Relaxed structures: Ti2VC3

The amount of N in Ti2VC3 was varied, by putting it in place of one C atom (next to 5 Ti and 1 V) in cells of 30 and 12 atoms. In each cell the atoms and the lattice relaxed.

Ti2VC3 (I4/mmm), relaxed in r2SCAN (our DFT code):
{"group": "I4/mmm", "cell": {"a": 3.02, "c": 12.76}, "sites": [["C", "2b", 0, 0, 0.5], ["C", "4e", 0, 0, 0.1633], ["Ti", "4e", 0, 0, 0.3344], ["V", "2a", 0, 0, 0]]}

Ti2VC3 (I4/mmm), relaxed in BEEF-vdW (VASP):
{"group": "I4/mmm", "cell": {"a": 3.027, "c": 12.798}, "sites": [["C", "2b", 0, 0, 0.5], ["C", "4e", 0, 0, 0.1636], ["Ti", "4e", 0, 0, 0.3343], ["V", "2a", 0, 0, 0]]}

Ti2VC3 (I4/mmm), relaxed in r2SCAN+rVV10 (our DFT code):
{"group": "I4/mmm", "cell": {"a": 3.015, "c": 12.74}, "sites": [["C", "2b", 0, 0, 0.5], ["C", "4e", 0, 0, 0.1634], ["Ti", "4e", 0, 0, 0.3343], ["V", "2a", 0, 0, 0]]}

N substituting for C (next to 5 Ti and 1 V) in Ti2VC3 (I4/mmm), 6.67% N, relaxed in r2SCAN (our DFT code):
{"group": "I4", "cell": {"a": 6.737, "c": 12.773}, "sites": [["C", "2a", 0, 0, 0.2998], ["C", "2a", 0, 0, 0.9625], ["C", "8c", 0.0996, 0.2987, 0.8], ["C", "8c", 0.0997, 0.2993, 0.4638], ["C", "8c", 0.1005, 0.3006, 0.1365], ["N", "2a", 0, 0, 0.6342], ["Ti", "2a", 0, 0, 0.135], ["Ti", "2a", 0, 0, 0.4634], ["Ti", "8c", 0.0993, 0.2983, 0.6339], ["Ti", "8c", 0.1007, 0.3012, 0.9661], ["V", "2a", 0, 0, 0.8062], ["V", "8c", 0.1047, 0.3014, 0.2993]]}

N substituting for C (next to 5 Ti and 1 V) in Ti2VC3 (I4/mmm), 6.67% N, relaxed in PBEsol (our DFT code):
{"group": "I4", "cell": {"a": 6.686, "c": 12.675}, "sites": [["C", "2a", 0, 0, 0.3628], ["C", "2a", 0, 0, 0.6999], ["C", "8c", 0.0997, 0.2995, 0.8639], ["C", "8c", 0.0997, 0.2993, 0.2], ["C", "8c", 0.1003, 0.3006, 0.5364], ["N", "2a", 0, 0, 0.0347], ["Ti", "2a", 0, 0, 0.5343], ["Ti", "2a", 0, 0, 0.8646], ["Ti", "8c", 0.0993, 0.2982, 0.0339], ["Ti", "8c", 0.1004, 0.3007, 0.3661], ["V", "2a", 0, 0, 0.2045], ["V", "8c", 0.1019, 0.3004, 0.6994]]}

N substituting for C (next to 5 Ti and 1 V) in Ti2VC3 (I4/mmm), 6.67% N, relaxed in BEEF-vdW (VASP):
{"group": "I4", "cell": {"a": 6.755, "c": 12.809}, "sites": [["C", "2a", 0, 0, 0.2998], ["C", "2a", 0, 0, 0.9629], ["C", "8c", 0.0997, 0.2994, 0.464], ["C", "8c", 0.0998, 0.299, 0.8], ["C", "8c", 0.1003, 0.3006, 0.1363], ["N", "2a", 0, 0, 0.6343], ["Ti", "2a", 0, 0, 0.1347], ["Ti", "2a", 0, 0, 0.4637], ["Ti", "8c", 0.0994, 0.2985, 0.6339], ["Ti", "8c", 0.1006, 0.301, 0.9662], ["V", "2a", 0, 0, 0.8057], ["V", "8c", 0.1036, 0.3011, 0.2994]]}

N substituting for C (next to 5 Ti and 1 V) in Ti2VC3 (I4/mmm), 6.67% N, relaxed in r2SCAN+rVV10 (our DFT code):
{"group": "I4", "cell": {"a": 6.726, "c": 12.751}, "sites": [["C", "2a", 0, 0, 0.2998], ["C", "2a", 0, 0, 0.9625], ["C", "8c", 0.0997, 0.2987, 0.8], ["C", "8c", 0.0997, 0.2993, 0.4639], ["C", "8c", 0.1005, 0.3006, 0.1365], ["N", "2a", 0, 0, 0.6343], ["Ti", "2a", 0, 0, 0.135], ["Ti", "2a", 0, 0, 0.4634], ["Ti", "8c", 0.0993, 0.2983, 0.6339], ["Ti", "8c", 0.1007, 0.3012, 0.9662], ["V", "2a", 0, 0, 0.8061], ["V", "8c", 0.1049, 0.3016, 0.2993]]}

N substituting for C (next to 5 Ti and 1 V) in Ti2VC3 (I4/mmm), 16.7% N, relaxed in r2SCAN (our DFT code):
12
Lattice="3.0048 3.0048 0 2.9999 -2.9999 0 1.5024 1.5024 -6.3874" pbc="T T T"
C 3.002 0.002 -6.385
V 4.505 1.505 -6.341
Ti 3.002 0.002 -4.278
C 1.502 1.502 -4.281
C 4.505 1.505 -4.297
Ti 3.005 3.005 -4.27
N 3.002 0.002 -2.113
Ti 1.502 1.502 -2.122
Ti 4.505 1.505 -2.127
C 3.005 3.005 -2.095
C 1.502 1.502 -0.006
V 3.005 3.005 -0.009

N substituting for C (next to 5 Ti and 1 V) in Ti2VC3 (I4/mmm), 16.7% N, relaxed in PBEsol (our DFT code):
12
Lattice="2.9828 2.9828 0 2.979 -2.979 0 1.4914 1.4914 -6.3375" pbc="T T T"
C 2.981 0.002 -6.335
V 4.472 1.493 -6.303
C 4.472 1.493 -4.262
Ti 2.981 0.002 -4.236
C 1.491 1.491 -4.25
Ti 2.983 2.983 -4.236
N 2.981 0.002 -2.094
Ti 1.491 1.491 -2.107
Ti 4.472 1.493 -2.112
C 2.983 2.983 -2.08
C 1.491 1.491 -0.004
V 2.983 2.983 -0.006

N substituting for C (next to 5 Ti and 1 V) in Ti2VC3 (I4/mmm), 16.7% N, relaxed in BEEF-vdW (VASP):
12
Lattice="3.0134 3.0134 0 3.0097 -3.0097 0 1.5067 1.5067 -6.4076" pbc="T T T"
C 3.012 0.002 -6.405
V 4.518 1.509 -6.363
Ti 3.012 0.002 -4.291
C 1.507 1.507 -4.295
C 4.518 1.509 -4.307
Ti 3.013 3.013 -4.283
N 3.012 0.002 -2.12
Ti 1.507 1.507 -2.13
Ti 4.518 1.509 -2.136
C 3.013 3.013 -2.105
C 1.507 1.507 -0.004
V 3.013 3.013 -0.007

N substituting for C (next to 5 Ti and 1 V) in Ti2VC3 (I4/mmm), 16.7% N, relaxed in r2SCAN+rVV10 (our DFT code):
12
Lattice="2.9999 2.9999 0 2.9952 -2.9952 0 1.5 1.5 -6.3761" pbc="T T T"
C 2.998 0.002 -6.374
V 4.498 1.502 -6.332
Ti 2.998 0.002 -4.269
C 1.5 1.5 -4.274
C 4.498 1.502 -4.289
Ti 3 3 -4.262
N 2.998 0.002 -2.109
Ti 1.5 1.5 -2.119
Ti 4.498 1.502 -2.123
C 3 3 -2.092
C 1.5 1.5 -0.006
V 3 3 -0.009
